Relaxed structures: Ga5Al3As8

One point defect at a time was put into Ga5Al3As8: Ga-on-Al antisite (site 3 of 3); Ga vacancy (site 3 of 5). The perfect cell has 48 atoms. Its lattice was held, and the atoms relaxed.

Ga5Al3As8 (P3m1), relaxed in PBE (GPAW):
{"group": "P3m1", "cell": {"a": 4.06, "c": 26.712}, "sites": [["Al", "1b", "1/3", "2/3", 0.7503], ["Al", "1c", "2/3", "1/3", 0.6261], ["Al", "1c", "2/3", "1/3", 0.8747], ["As", "1b", "1/3", "2/3", 0.1564], ["As", "1b", "1/3", "2/3", 0.4072], ["As", "1b", "1/3", "2/3", 0.657], ["As", "1b", "1/3", "2/3", 0.9054], ["As", "1c", "2/3", "1/3", 0.0309], ["As", "1c", "2/3", "1/3", 0.2818], ["As", "1c", "2/3", "1/3", 0.5328], ["As", "1c", "2/3", "1/3", 0.7813], ["Ga", "1b", "1/3", "2/3", 0.2502], ["Ga", "1b", "1/3", "2/3", 0.5009], ["Ga", "1b", "1/3", "2/3", 0.9992], ["Ga", "1c", "2/3", "1/3", 0.1247], ["Ga", "1c", "2/3", "1/3", 0.3756]]}

A neutral Ga-on-Al antisite (site 3 of 3) in Ga5Al3As8 (P3m1), 48-atom cell, relaxed in PBE (GPAW):
{"group": "P31m", "cell": {"a": 7.031, "c": 26.712}, "sites": [["Al", "1a", 0, 0, 0.1253], ["Al", "2b", "1/3", "2/3", 0.1252], ["Al", "2b", "1/3", "2/3", 0.3739], ["Al", "3c", 0, 0.3334, 0.2495], ["As", "1a", 0, 0, 0.2186], ["As", "1a", 0, 0, 0.4679], ["As", "1a", 0, 0, 0.7182], ["As", "1a", 0, 0, 0.969], ["As", "2b", "1/3", "2/3", 0.2185], ["As", "2b", "1/3", "2/3", 0.4672], ["As", "2b", "1/3", "2/3", 0.7183], ["As", "2b", "1/3", "2/3", 0.969], ["As", "3c", 0, 0.3333, 0.0945], ["As", "3c", 0, "1/3", 0.8437], ["As", "3c", 0, 0.3335, 0.5929], ["As", "3c", 0, 0.3347, 0.3428], ["Ga", "1a", 0, 0, 0.3742], ["Ga", "1a", 0, 0, 0.6245], ["Ga", "1a", 0, 0, 0.8753], ["Ga", "2b", "1/3", "2/3", 0.6246], ["Ga", "2b", "1/3", "2/3", 0.8753], ["Ga", "3c", 0, 0.3333, 0.0007], ["Ga", "3c", 0, 0.3333, 0.7499], ["Ga", "3c", 0, 0.3339, 0.4992]]}

A neutral Ga vacancy (site 3 of 5) in Ga5Al3As8 (P3m1), 48-atom cell, spin-polarized, relaxed in PBE (GPAW):
{"group": "P31m", "cell": {"a": 7.031, "c": 26.712}, "sites": [["Al", "1a", 0, 0, 0.2504], ["Al", "2b", "1/3", "2/3", 0.2512], ["Al", "3c", 0, 0.6664, 0.1261], ["Al", "3c", 0, 0.6683, 0.3764], ["As", "1a", 0, 0, 0.0951], ["As", "1a", 0, 0, 0.3431], ["As", "1a", 0, 0, 0.5801], ["As", "1a", 0, 0, 0.8435], ["As", "2b", "1/3", "2/3", 0.095], ["As", "2b", "1/3", "2/3", 0.3446], ["As", "2b", "1/3", "2/3", 0.5927], ["As", "2b", "1/3", "2/3", 0.843], ["As", "3c", 0, 0.6661, 0.2194], ["As", "3c", 0, 0.6666, 0.9692], ["As", "3c", 0, 0.6679, 0.7168], ["As", "3c", 0, 0.6918, 0.4695], ["Ga", "1a", 0, 0, 0.0013], ["Ga", "1a", 0, 0, 0.7497], ["Ga", "2b", "1/3", "2/3", 0.0012], ["Ga", "2b", "1/3", "2/3", 0.4987], ["Ga", "2b", "1/3", "2/3", 0.7488], ["Ga", "3c", 0, 0.6663, 0.8753], ["Ga", "3c", 0, 0.6825, 0.6221]]}
